Trigonal Mo2Ti3Mn from first principles

This crystal was built from Ta2V3Co (R-3m) by replacing Co by Mn, then replacing V by Ti, then replacing Ta by Mo.

The geometry is from r2SCAN (our DFT code, 500 eV cutoff) under symmetry constraints. Values from the hybrid HSE06 (our DFT code), PBEsol (our DFT code) and the machine-learned potential SevenNet-l3i5 follow a separate relaxation.

Computing times, on virtual CPUs of a shared AMD EPYC server
Method | k-points | One run
r2SCAN (our DFT code) | 9×9×9 | 42 s on 1 CPU
r2SCAN (GPAW) | 9×9×9 | not given
PBEsol (our DFT code) | 9×9×9 | 30 s on 1 CPU
SCAN+rVV10 (VASP) | 9×9×9 | not given
r2SCAN+rVV10 (our DFT code) | 9×9×9 | 27 s on 1 CPU
HSE06 (our DFT code) | 7×7×7 | 41 s on 4 CPUs
HSEsol (our DFT code) | 7×7×7 | 38 s on 4 CPUs
SevenNet-l3i5 | n/a | under 1 s on 1 CPU
One run is the wall time to compute the 6-atom cell from scratch, at fixed geometry with those k-points, plus any analysis of its bands, orbitals and charges, which differs between methods.

The properties listed below are for a state with no moment on Mn. The formation energy's elemental references include antiferromagnetic fcc Mn. HSE06 tends to make a metal's bands too wide and its moments too large, so a GGA is often nearer to measurement. The density of states is a broadened average over interpolated bands, and can be 20% or more from the value at the Fermi level itself. A review of the runs doubts the density of states from HSE06 (our DFT code) and HSEsol (our DFT code), as the k-mesh, or the interpolation on it, may be too coarse.

Property | r2SCAN | HSE06 | PBEsol | SevenNet-l3i5
Formation energy (eV/atom) | 0.139 | 0.368 | 0.054 | 0.023
Volume per atom (Å³) | 15.19 | 15.10 | 14.78 | 15.40
Bulk modulus (GPa) | n/a | 176 | 181 | 149
Density of states at E_F (states/eV per atom) | 0.94 | 0.61 | 1.02 | n/a
Shear modulus (GPa) | n/a | 89 | 65 | 30
Debye temperature from elasticity (K) | n/a | 474 | 407 | 281
Highest phonon at Γ (cm⁻¹) | 417 | n/a | 424 | 392

It has no band gap in r2SCAN, and the states at the Fermi level are mainly Ti d and Mo d. It has none in HSE06 or HSEsol either.

At 0 K, r2SCAN finds no imaginary vibration at the zone centre. In r2SCAN it is unstable against its elements.

data_Mo2Ti3Mn
_symmetry_space_group_name_H-M 'R-3m'
_symmetry_Int_Tables_number 166
_cell_length_a 5.3
_cell_length_b 5.3
_cell_length_c 11.239
_cell_angle_alpha 90
_cell_angle_beta 90
_cell_angle_gamma 120
loop_
_atom_site_label
_atom_site_fract_x
_atom_site_fract_y
_atom_site_fract_z
Ti1 0 0.5 0.5
Mn1 0 0 0
Mo1 0 0 0.3803